Computed properties of U2NBiS2 (P-4m2)

This crystal was derived from U2NBiTe2 (P-4m2; itself made from UBiTe by substitution) by replacing Te by S.

The geometry is from PBEsol (our DFT code, 420 eV cutoff) under symmetry constraints. Values from the machine-learned potential SevenNet-0 follow a separate relaxation.

Computing times, on virtual CPUs of a shared AMD EPYC server
Method | k-points | One run
PBEsol (our DFT code) | 9×9×4 | 96 s on 1 CPU
r2SCAN (VASP) | 9×9×4 | not given
SevenNet-0 | n/a | under 1 s on 1 CPU
One run is the wall time to compute the 6-atom cell from scratch, at fixed geometry with those k-points, plus any analysis of its bands, orbitals and charges, which differs between methods.

A machine-learned potential finds that this structure, once disturbed, distorts and gains at least 291 meV per atom. The formation energy's elemental references include the S8 molecule. In compounds of U, Np and Pu the orbital moment opposes the spin and is usually the larger, so a spin moment doesn't compare with a measured moment. Several 5f metals to which DFT gives moments, such as δ-Pu and UAl2, really have no magnetic order. Spin-orbit coupling is strong in a 5f shell, and a method leaves it out unless its name or settings say otherwise. Spin-orbit coupling splits 5f bands by about 1 eV, so the gaps, masses and densities of states of a method without it are rough. PBEsol: Without a Hubbard U, the 5f levels lie too near the Fermi level, and PBEsol's volumes for magnetic 5f compounds are typically 4 to 5% below the measured ones. The density of states is a broadened average over interpolated bands, and can be 20% or more from the value at the Fermi level itself. Bulk U2NBiS2 was computed with parallel spins. At its relaxed geometry under PBEsol, the lower of two antiparallel starts ends about 70 meV per magnetic atom higher, and no other order was tried.

Formation energy (eV/atom): PBEsol gives −0.571, SevenNet-0 gives −0.657
Spin moment per atom (μB): PBEsol gives 0.81
Volume per atom (Å³): PBEsol gives 18.87, SevenNet-0 gives 19.75
Density of states at E_F (states/eV per atom): PBEsol gives 1.63

It has no band gap in PBEsol, and the states at the Fermi level are mainly U f. r2SCAN in the program VASP disagrees on the density of states at E_F, giving 0.63 states/eV per atom. The hybrid HSE06 in the program VASP has no result, as it failed a test of convergence.

At 0 K, SevenNet-0 finds it unstable, with imaginary vibration at the zone centre (down to 238i cm⁻¹).

The crystal is tetragonal (P-4m2). Its primitive cell in JSON:
{"lattice_angstrom": [[3.7252, 0.0, 0.0], [0.0, 3.7252, 0.0], [0.0, 0.0, 8.1603]], "species": ["N", "S", "S", "Bi", "U", "U"], "fractional": [[0.0, 0.0, 0.0], [0.0, 0.5, 0.3615], [0.5, 0.0, 0.6385], [0.5, 0.5, 0.0], [0.5, 0.0, 0.3056], [0.0, 0.5, 0.6944]]}